Relaxed structures: MgCd3S2Se2

Films of MgCd3S2Se2 with (11-20) faces were cut to different thicknesses. Each has the bulk's composition, and bare surfaces. Indices refer to the conventional cell of the ordered crystal (R3m). The in-plane lattice was held at the bulk's, and all atoms relaxed.

MgCd3S2Se2 (R3m), relaxed in HSE06:
{"group": "R3m", "cell": {"a": 4.213, "c": 41.399}, "sites": [["Cd", "3a", 0, 0, 0.5015], ["Cd", "3a", 0, 0, 0.7535], ["Cd", "3a", 0, 0, 0.999], ["Mg", "3a", 0, 0, 0.2462], ["S", "3a", 0, 0, 0.5632], ["S", "3a", 0, 0, 0.815], ["Se", "3a", 0, 0, 0.063], ["Se", "3a", 0, 0, 0.3085]]}

The (11-20) surface of MgCd3S2Se2 (R3m), 4.2 Å film, relaxed in HSE06:
16
Lattice="14.0126 0.005 0 -1.269 7.1853 0 0 0 15.0902" pbc="T T F"
Se 1.834 3.789 6.174
Se 11.945 5.66 6.212
S 5.651 1.988 6.398
S 9.49 0.326 6.558
Cd 3.311 1.927 7.208
Cd -0.56 3.768 7.163
Mg 9.626 5.712 7.204
Cd 7.126 0.201 7.252
Cd 6.491 3.794 7.838
Cd 0.074 0.175 7.928
Mg 10.26 2.119 7.886
Cd 2.676 5.519 7.882
S 8.855 3.919 8.532
S 5.017 5.581 8.692
Se 2.469 0.196 8.916
Se 12.579 2.068 8.878

The (11-20) surface of MgCd3S2Se2 (R3m), 4.2 Å film, relaxed in PBEsol:
16
Lattice="13.877 -0.0001 0 -1.2593 7.1303 0 0 0 15.0902" pbc="T T F"
Se 1.816 3.748 6.171
Se 11.83 5.56 6.205
S 5.597 1.985 6.389
S 9.383 0.348 6.505
Cd 3.283 1.912 7.234
Cd -0.544 3.706 7.201
Mg 9.526 5.706 7.246
Cd 7.055 0.209 7.263
Mg 10.156 2.14 7.844
Cd 6.425 3.774 7.827
Cd 0.086 0.14 7.889
Cd 2.654 5.478 7.857
S 8.753 3.913 8.585
S 4.967 5.55 8.701
Se 2.446 0.183 8.919
Se 12.46 1.995 8.885

The (11-20) surface of MgCd3S2Se2 (R3m), 4.2 Å film, relaxed in r2SCAN:
16
Lattice="13.9996 0.0066 0 -1.267 7.1739 0 0 0 15.0902" pbc="T T F"
Se 1.834 3.776 6.161
Se 11.938 5.661 6.205
S 5.64 1.97 6.384
S 9.476 0.327 6.56
Cd 3.307 1.926 7.225
Cd -0.551 3.777 7.175
Mg 9.622 5.708 7.206
Cd 7.115 0.195 7.271
Cd 6.482 3.782 7.819
Cd 0.082 0.19 7.915
Mg 10.256 2.121 7.885
Cd 2.673 5.513 7.865
S 8.842 3.914 8.53
S 5.007 5.557 8.706
Se 2.467 0.189 8.93
Se 12.571 2.074 8.885

The (11-20) surface of MgCd3S2Se2 (R3m), 6.3 Å film, relaxed in HSE06:
24
Lattice="14.0126 0.005 0 -1.269 7.1853 0 0 0 17.1804" pbc="T T F"
Se 1.96 4.073 6.227
Se 11.952 5.841 6.255
S 5.791 2.198 6.422
S 9.557 0.356 6.567
Cd 3.361 1.997 6.815
Cd -0.545 3.822 6.78
Cd 7.129 0.191 6.9
Mg 9.543 5.545 6.895
Se 2.461 0.295 8.59
Mg 10.049 1.663 8.59
Se 12.598 2.145 8.59
Cd 6.353 3.438 8.59
S 8.907 3.911 8.59
Cd 2.533 5.171 8.59
S 5.065 5.668 8.59
Cd 12.553 6.964 8.59
Cd 7.129 0.191 10.28
Mg 9.543 5.545 10.285
Cd 3.361 1.997 10.365
Cd -0.545 3.822 10.401
S 9.557 0.356 10.613
S 5.791 2.198 10.759
Se 11.952 5.841 10.925
Se 1.96 4.073 10.954

The (11-20) surface of MgCd3S2Se2 (R3m), 6.3 Å film, relaxed in PBEsol:
24
Lattice="13.877 -0.0001 0 -1.2593 7.1303 0 0 0 17.1804" pbc="T T F"
Se 1.953 4.05 6.229
Se 11.856 5.803 6.248
S 5.734 2.189 6.421
S 9.458 0.368 6.545
Cd -0.526 3.808 6.834
Cd 3.328 1.991 6.876
Mg 9.447 5.499 6.904
Cd 7.056 0.202 6.954
Se 2.425 0.264 8.59
Mg 9.937 1.634 8.59
Se 12.483 2.104 8.59
Cd 6.277 3.388 8.59
S 8.802 3.867 8.59
Cd 2.499 5.102 8.59
S 5.006 5.603 8.59
Cd 12.415 6.87 8.59
Cd 7.056 0.202 10.227
Cd 3.328 1.991 10.304
Cd -0.526 3.808 10.347
Mg 9.447 5.499 10.276
S 9.458 0.368 10.635
S 5.734 2.189 10.759
Se 11.856 5.803 10.932
Se 1.953 4.05 10.951

The (11-20) surface of MgCd3S2Se2 (R3m), 6.3 Å film, relaxed in r2SCAN:
24
Lattice="13.9996 0.0066 0 -1.267 7.1739 0 0 0 17.1804" pbc="T T F"
Se 1.964 4.072 6.218
Se 11.942 5.834 6.247
S 5.787 2.2 6.414
S 9.547 0.363 6.566
Cd 3.36 2.001 6.839
Cd -0.535 3.826 6.799
Cd 7.121 0.196 6.923
Mg 9.533 5.538 6.889
Se 2.45 0.283 8.59
Mg 10.041 1.666 8.59
Se 12.589 2.135 8.59
Cd 6.347 3.421 8.59
S 8.9 3.908 8.59
Cd 2.523 5.145 8.59
S 5.053 5.645 8.59
Cd 12.534 6.936 8.59
Cd 7.121 0.196 10.258
Cd 3.36 2.001 10.341
Mg 9.533 5.538 10.292
Cd -0.535 3.826 10.381
S 9.547 0.363 10.614
S 5.787 2.2 10.767
Se 11.942 5.834 10.934
Se 1.964 4.072 10.962

The (11-20) surface of MgCd3S2Se2 (R3m), 8.4 Å film, relaxed in HSE06:
32
Lattice="14.0126 0.005 0 -1.269 7.1853 0 0 0 19.2705" pbc="T T F"
Se 1.936 4.043 6.134
Se 11.941 5.813 6.163
S 5.804 2.196 6.39
S 9.553 0.368 6.598
Cd 3.388 2.054 6.894
Cd -0.54 3.858 6.874
Cd 7.14 0.231 7.042
Mg 9.593 5.615 7.051
Cd 12.644 7.086 8.339
Cd 2.58 5.255 8.371
Mg 10.054 1.729 8.525
Cd 6.384 3.502 8.459
Se 2.511 0.343 8.637
Se 12.599 2.182 8.658
S 8.914 3.956 8.679
S 5.089 5.701 8.682
S 9.549 0.363 10.591
S 5.724 2.108 10.589
Se 1.876 3.936 10.634
Se 11.964 5.774 10.613
Mg 9.419 5.322 10.746
Cd 5.749 7.094 10.812
Cd 3.215 1.663 10.899
Cd 13.279 3.493 10.932
Mg 10.228 2.022 12.219
Cd 6.505 3.824 12.228
Cd 0.094 0.265 12.396
Cd 2.753 5.647 12.376
S 8.919 3.961 12.673
S 5.169 5.788 12.881
Se 2.57 0.45 13.137
Se 12.576 2.221 13.107

The (11-20) surface of MgCd3S2Se2 (R3m), 8.4 Å film, relaxed in PBEsol:
32
Lattice="13.877 -0.0001 0 -1.2593 7.1303 0 0 0 19.2705" pbc="T T F"
Se 1.921 4.009 6.141
Se 11.845 5.767 6.162
S 5.747 2.18 6.405
S 9.449 0.377 6.568
Cd -0.52 3.846 6.946
Cd 3.359 2.057 6.974
Cd 7.069 0.24 7.108
Mg 9.504 5.585 7.089
Cd 12.522 7.011 8.336
Cd 2.55 5.201 8.367
Mg 9.942 1.71 8.511
Cd 6.312 3.46 8.47
Se 2.486 0.325 8.667
Se 12.484 2.146 8.682
S 8.811 3.92 8.704
S 5.031 5.642 8.701
S 9.441 0.355 10.567
S 5.661 2.076 10.57
Se 1.856 3.89 10.604
Se 11.854 5.712 10.589
Mg 9.313 5.276 10.759
Cd 5.682 7.025 10.8
Cd 3.179 1.636 10.903
Cd 13.151 3.446 10.934
Mg 10.134 2.02 12.182
Cd 6.439 3.805 12.162
Cd 0.109 0.281 12.324
Cd 2.729 5.622 12.296
S 8.819 3.942 12.703
S 5.117 5.746 12.866
Se 2.55 0.444 13.129
Se 12.474 2.202 13.109

The (11-20) surface of MgCd3S2Se2 (R3m), 8.4 Å film, relaxed in r2SCAN:
32
Lattice="13.9996 0.0066 0 -1.267 7.1739 0 0 0 19.2705" pbc="T T F"
Se 1.937 4.038 6.125
Se 11.933 5.804 6.152
S 5.799 2.196 6.379
S 9.538 0.373 6.601
Cd 3.389 2.065 6.928
Cd -0.528 3.865 6.904
Mg 9.585 5.608 7.042
Cd 7.128 0.241 7.075
Cd 12.631 7.068 8.331
Cd 2.575 5.236 8.367
Mg 10.044 1.73 8.528
Cd 6.381 3.491 8.454
Se 2.505 0.334 8.646
Se 12.588 2.175 8.666
S 8.908 3.954 8.678
S 5.08 5.682 8.697
S 9.541 0.367 10.593
S 5.714 2.095 10.573
Se 1.872 3.921 10.625
Se 11.954 5.762 10.605
Mg 9.411 5.317 10.743
Cd 5.747 7.078 10.816
Cd 3.209 1.649 10.904
Cd 13.265 3.481 10.94
Mg 10.218 2.021 12.229
Cd 6.494 3.828 12.195
Cd 2.756 5.652 12.343
Cd 0.105 0.278 12.367
S 8.905 3.96 12.67
S 5.165 5.783 12.891
Se 2.571 0.451 13.146
Se 12.566 2.217 13.119

The (11-20) surface of MgCd3S2Se2 (R3m), 10.5 Å film, relaxed in HSE06:
40
Lattice="14.0126 0.005 0 -1.269 7.1853 0 0 0 21.3607" pbc="T T F"
Se 1.97 4.109 6.114
Se 11.938 5.856 6.175
S 5.835 2.248 6.416
S 9.582 0.388 6.657
Cd 3.404 2.093 6.807
Cd -0.519 3.893 6.772
Cd 7.16 0.263 7.003
Mg 9.594 5.607 7.047
Cd 2.585 5.261 8.409
Cd 12.624 7.078 8.403
Se 2.506 0.353 8.513
Se 12.6 2.196 8.527
Cd 6.383 3.493 8.548
Mg 10.058 1.724 8.622
S 5.098 5.709 8.618
S 8.915 3.951 8.68
S 9.544 0.384 10.68
Cd 3.241 1.689 10.68
S 5.769 2.151 10.68
Cd 13.324 3.543 10.68
Se 1.927 3.995 10.68
Mg 9.394 5.323 10.68
Se 11.943 5.816 10.68
Cd 5.735 7.085 10.68
Mg 10.058 1.724 12.739
S 8.915 3.951 12.68
S 5.098 5.709 12.743
Se 2.506 0.353 12.848
Se 12.6 2.196 12.834
Cd 6.383 3.493 12.813
Cd 2.585 5.261 12.952
Cd 12.624 7.078 12.958
Mg 9.594 5.607 14.314
Cd 7.16 0.263 14.358
Cd 3.404 2.093 14.553
Cd -0.519 3.893 14.589
S 9.582 0.388 14.704
S 5.835 2.248 14.944
Se 1.97 4.109 15.247
Se 11.938 5.856 15.186

The (11-20) surface of MgCd3S2Se2 (R3m), 10.5 Å film, relaxed in PBEsol:
40
Lattice="13.877 -0.0001 0 -1.2593 7.1303 0 0 0 21.3607" pbc="T T F"
Se 1.964 4.084 6.136
Se 11.848 5.823 6.183
S 5.778 2.233 6.439
S 9.483 0.404 6.639
Cd -0.495 3.888 6.847
Cd 3.372 2.092 6.894
Cd 7.09 0.273 7.079
Mg 9.507 5.575 7.073
Cd 2.557 5.203 8.426
Cd 12.496 7.002 8.42
Se 2.478 0.33 8.543
Se 12.486 2.165 8.546
Mg 9.948 1.703 8.627
Cd 6.309 3.45 8.566
S 5.043 5.65 8.645
S 8.811 3.912 8.687
S 9.437 0.375 10.68
Cd 3.206 1.667 10.68
S 5.707 2.128 10.68
Cd 13.195 3.503 10.68
Se 1.91 3.957 10.68
Mg 9.283 5.272 10.68
Se 11.829 5.76 10.68
Cd 5.665 7.025 10.68
Mg 9.948 1.703 12.733
S 8.811 3.912 12.673
S 5.043 5.65 12.716
Se 2.478 0.33 12.818
Se 12.486 2.165 12.815
Cd 6.309 3.45 12.794
Cd 2.557 5.203 12.934
Cd 12.496 7.002 12.94
Cd 7.09 0.273 14.281
Mg 9.507 5.575 14.288
Cd 3.372 2.092 14.466
Cd -0.495 3.888 14.513
S 9.483 0.404 14.721
S 5.778 2.233 14.921
Se 1.964 4.084 15.224
Se 11.848 5.823 15.178

The (11-20) surface of MgCd3S2Se2 (R3m), 10.5 Å film, relaxed in r2SCAN:
40
Lattice="13.9996 0.0066 0 -1.267 7.1739 0 0 0 21.3607" pbc="T T F"
Se 1.973 4.109 6.107
Se 11.928 5.85 6.169
S 5.832 2.253 6.41
S 9.568 0.393 6.657
Cd 3.405 2.105 6.838
Cd -0.506 3.902 6.798
Cd 7.149 0.273 7.032
Mg 9.584 5.599 7.039
Cd 2.58 5.242 8.409
Cd 12.609 7.059 8.403
Se 2.5 0.345 8.516
Se 12.589 2.191 8.53
Mg 10.049 1.725 8.623
Cd 6.378 3.48 8.552
S 5.089 5.691 8.626
S 8.908 3.947 8.68
S 9.538 0.387 10.68
Cd 3.238 1.677 10.68
S 5.763 2.142 10.68
Cd 13.315 3.535 10.68
Se 1.928 3.983 10.68
Mg 9.384 5.316 10.68
Se 11.931 5.806 10.68
Cd 5.735 7.069 10.68
Mg 10.049 1.725 12.738
S 8.908 3.947 12.681
S 5.089 5.691 12.735
Se 2.5 0.345 12.844
Se 12.589 2.191 12.831
Cd 6.378 3.48 12.809
Cd 2.58 5.242 12.952
Cd 12.609 7.059 12.957
Cd 7.149 0.273 14.329
Mg 9.584 5.599 14.322
Cd 3.405 2.105 14.523
Cd -0.506 3.902 14.562
S 9.568 0.393 14.704
S 5.832 2.253 14.951
Se 11.928 5.85 15.192
Se 1.973 4.109 15.254
